Computed properties of SrAl3Ga (Cmme)

This crystal was built from SrAl4 (I4/mmm) by replacing 25% of the Al by Ga in an ordered pattern, then rearranging the Ga and Al atoms into a pattern of space group Cmme.

How was it computed?
We optimised the atoms and lattice with plane-wave PBE in VASP, keeping the symmetry. We then ran r2SCAN (VASP) on the result. For comparison we relaxed it with the machine-learned potential PET-OMat-S.

Computing times, on virtual CPUs of a shared server
Method | k-points | One run
PBE (VASP) | 6×5×6 | 3 min on 1 CPU
r2SCAN (VASP) | 6×5×6 | 6.2 min on 2 CPUs
PET-OMat-S | n/a | under 1 s on 1 CPU
One run is the wall time to compute the 10-atom cell from scratch, at fixed geometry with those k-points, plus any analysis of its bands, orbitals and charges, which differs between methods.

The density of states is a broadened average over interpolated bands, and can be 20% or more from the value at the Fermi level itself.

Where are the atoms?
The crystal is orthorhombic, Cmme (No. 67), with a = 6.335 Å, b = 11.097 Å, c = 6.351 Å. Its sites are Ga 4b (1/4, 0, 1/2); Al 4a (1/4, 0, 0), 8m (0, 0.1322, 0.253); Sr 4g (0, 3/4, 0.248).

What does the calculation predict?
Property | PBE | PET-OMat-S | r2SCAN
Formation energy (eV/atom) | −0.272 | −0.276 | n/a
Volume per atom (Å³) | 22.32 | 22.29 | n/a
Density of states within 0.4 eV of E_F (states/eV per atom) | 0.27 | n/a | 0.23

It has no band gap in PBE.

What is known of its stability?
At 0 K, PET-OMat-S finds it unstable against strain. In PBE another ordering, of space group Cmmm, lies 28 meV/atom lower.